Relaxed structures: BiRuO3

Superlattices of BiRuO3 and BiAlO3 were built with (0001) interfaces. Each has n planes of Ru and then n of Al, and n was varied. Each stands free: its atoms and lattice relaxed, so the two kinds of layer share one in-plane lattice. The two pure crystals are given unstrained, in the same structure.

Bi2AlRuO6 (R3), 1 + 1 superlattice, spin-polarized, relaxed in r2SCAN (VASP):
{"group": "R3", "cell": {"a": 5.551, "c": 13.185}, "sites": [["Al", "3a", 0, 0, 0.2182], ["Bi", "3a", 0, 0, 0.4884], ["Bi", "3a", 0, 0, 0.9879], ["O", "9b", 0.0041, 0.4315, 0.9566], ["O", "9b", 0.1079, 0.7421, 0.7909], ["Ru", "3a", 0, 0, 0.7166]]}

Bi2AlRuO6 (R3), 2 + 2 superlattice, spin-polarized, relaxed in PBE (VASP):
{"group": "R3", "cell": {"a": 5.554, "c": 27.399}, "sites": [["Al", "3a", 0, 0, 0.6072], ["Al", "3a", 0, 0, 0.8612], ["Bi", "3a", 0, 0, 0.2452], ["Bi", "3a", 0, 0, 0.4965], ["Bi", "3a", 0, 0, 0.7486], ["Bi", "3a", 0, 0, 0.9937], ["O", "9b", 0.0023, 0.5718, 0.9751], ["O", "9b", 0.0112, 0.4453, 0.2285], ["O", "9b", 0.0215, 0.4317, 0.7273], ["O", "9b", 0.0276, 0.5862, 0.4809], ["Ru", "3a", 0, 0, 0.1086], ["Ru", "3a", 0, 0, 0.3573]]}

Bi2AlRuO6 (R3), 2 + 2 superlattice, spin-polarized, relaxed in r2SCAN (VASP):
{"group": "R3", "cell": {"a": 5.506, "c": 27.113}, "sites": [["Al", "3a", 0, 0, 0.1387], ["Al", "3a", 0, 0, 0.3929], ["Bi", "3a", 0, 0, 0.0062], ["Bi", "3a", 0, 0, 0.2511], ["Bi", "3a", 0, 0, 0.5033], ["Bi", "3a", 0, 0, 0.7548], ["O", "9b", 0.0986, 0.7633, 0.3585], ["O", "9b", 0.1003, 0.3563, 0.6063], ["O", "9b", 0.1097, 0.7467, 0.8521], ["O", "9b", 0.1135, 0.3453, 0.1048], ["Ru", "3a", 0, 0, 0.6428], ["Ru", "3a", 0, 0, 0.891]]}

BiAlO3 (R3c), relaxed in r2SCAN (VASP):
{"group": "R3c", "cell": {"a": 5.36, "c": 13.294}, "sites": [["Al", "6a", 0, 0, 0.2826], ["Bi", "6a", 0, 0, 0.0088], ["O", "18b", 0.0106, 0.4634, 0.0439]]}
